Ag2CuBiO4 (P1)

Ag2CuBiO4 was modelled from Ag2CuAsO4 (P1) by replacing As by Bi.

How was it computed?
The geometry is from PBEsol (our DFT code, 420 eV cutoff). Single-point runs followed with the hybrid HSE06 (our DFT code) and GAM (VASP). Values from r2SCAN (our DFT code) follow a separate relaxation.

Computing times, on virtual CPUs of a shared Intel Xeon server
Method | k-points | One run
PBEsol (our DFT code) | 9×9×10 | 1.8 min on 6 CPUs
GAM (VASP) | 9×9×10 | not given
r2SCAN (our DFT code) | 9×9×10 | 4.8 min on 6 CPUs
HSE06 (our DFT code) | 9×9×10 | 6.4 min on 16 CPUs
RPA@r2SCAN (VASP) | n/a | not given
One run is the wall time to compute the 8-atom cell from scratch, at fixed geometry with those k-points, plus any analysis of its bands, orbitals and charges, which differs between methods. The RPA's time for a cell covers about twenty starts of its program, on the primitive cell and several k-meshes, which count as one run.

The cell's proportions changed by 38% as it relaxed. The relaxed crystal lies within 0.1 Å of the higher symmetry C2. In a test of crystals so near a higher symmetry, about one in twenty had stopped over 1 meV per atom short of its minimum. HSE06 tends to make a metal's bands too wide and its moments too large, so a GGA is often nearer to measurement. GAM is a nonseparable gradient functional of the Minnesota family, made for molecules, including those with transition metals. The density of states is a broadened average over interpolated bands, and can be 20% or more from the value at the Fermi level itself.

Where are the atoms?
data_Ag2CuBiO4
_symmetry_space_group_name_H-M 'P1'
_symmetry_Int_Tables_number 1
_cell_length_a 4.314
_cell_length_b 5.585
_cell_length_c 5.922
_cell_angle_alpha 116.57
_cell_angle_beta 109.87
_cell_angle_gamma 92.4
loop_
_atom_site_label
_atom_site_fract_x
_atom_site_fract_y
_atom_site_fract_z
O1 0.6388 0.2492 0.7968
O2 0.8832 0.9165 0.2448
O3 0.2195 0.6414 0.8002
O4 0.4236 0.4097 0.2485
Cu1 0.5606 0.5758 0.0647
Bi1 0.7937 0.2979 0.5093
Ag1 0.9838 0.9976 0.9039
Ag2 0.2868 0.7946 0.4983

What does the calculation predict?
Formation energy (eV/atom): PBEsol gives −0.400, r2SCAN gives −0.466
Volume per atom (Å³): PBEsol gives 14.60, r2SCAN gives 15.03
Density of states at E_F (states/eV per atom): PBEsol gives 0.66, HSE06 gives 0.19, r2SCAN gives 0.43, GAM gives 0.59

It has no band gap in PBEsol, and the states at the Fermi level are mainly O p and Cu d. It has none in HSE06 either. The machine-learned potential SevenNet-0 has no result, as it relaxes the crystal to another structure.

What is known of its stability?
The RPA's numerical error is about 5 meV per atom in a crystal with a clear gap and 15 in one without, or at times three times that, so it doesn't resolve smaller differences. In RPA@r2SCAN (VASP), at the PBEsol geometry and so with some strain energy, this crystal's formation energy from the elements is −0.413 eV/atom.